Crystal record: Mo2SnPbO8 (P21)

Mo2SnPbO8 was derived from WSnO4 (P213) by replacing W by Mo, then replacing 50% of the Sn by Pb in an ordered pattern.

The DFT code relaxed the cell in HSE06, with the DFT code's soft PAW datasets, plane waves to 420 eV, Gaussian smearing of 0.02 eV, and energies, forces and stresses corrected to twice the k-points along each axis by r2SCAN's change. A copy was also relaxed with r2SCAN and the machine-learned potential PET-OMAD-S.

Computing times, on virtual CPUs of a shared Intel Xeon server
Method | k-points | One run
HSE06 | 2×2×2 | 1.7 min on 2 CPUs
r2SCAN | 3×3×3 | 2.7 min on 1 CPU
r2SCAN (second run) | 3×3×3 | 2.9 min on 1 CPU
DD-RSH-CAM | 2×2×2 | 2.3 min on 2 CPUs
PET-OMAD-S | n/a | under 1 s on 1 CPU
One run is the wall time to compute the 24-atom cell from scratch, at fixed geometry with those k-points, plus any analysis of its bands, orbitals and charges, which differs between methods. One run of DD-RSH-CAM leaves out the run for its permittivity. Semilocal runs correct the energies, forces and stresses of HSE06 for a coarse k-mesh, and a single run's time leaves them out.

Spin-orbit coupling is left out of the properties listed below, though the crystal holds Pb. The HSE06 k-mesh is coarse, which can put its gap about 0.05 eV off.

data_Mo2SnPbO8
_symmetry_space_group_name_H-M 'P21'
_symmetry_Int_Tables_number 4
_cell_length_a 7.527
_cell_length_b 7.516
_cell_length_c 7.543
_cell_angle_alpha 90
_cell_angle_beta 91.23
_cell_angle_gamma 90
loop_
_atom_site_label
_atom_site_fract_x
_atom_site_fract_y
_atom_site_fract_z
O1 0.4521 0.7049 0.1841
O2 0.939 0.3081 0.2884
O3 0.2074 0.2154 0.6457
O4 0.2819 0.2602 0.147
O5 0.0262 0.6421 0.0485
O6 0.5175 0.359 0.4726
O7 0.0879 0.9576 0.2714
O8 0.623 0.0375 0.2236
Sn1 0.0745 0.6763 0.3292
Pb1 0.5827 0.3408 0.1725
Mo1 0.4118 0.3312 0.6753
Mo2 0.071 0.167 0.1654

Property | Method and value
Band gap (eV) | HSE06 gives 4.37, r2SCAN gives 3.29
Formation energy (eV/atom) | HSE06 gives −1.756, r2SCAN gives −1.922
Volume per atom (Å³) | HSE06 gives 17.77, r2SCAN gives 16.49, PET-OMAD-S gives 16.30
Bulk modulus (GPa) | PET-OMAD-S gives 18

In HSE06 the gap is nearly direct.

At 0 K, HSE06 finds no imaginary vibration at the zone centre, though PBEsol in a DFT program finds a vibration that is very soft or unstable.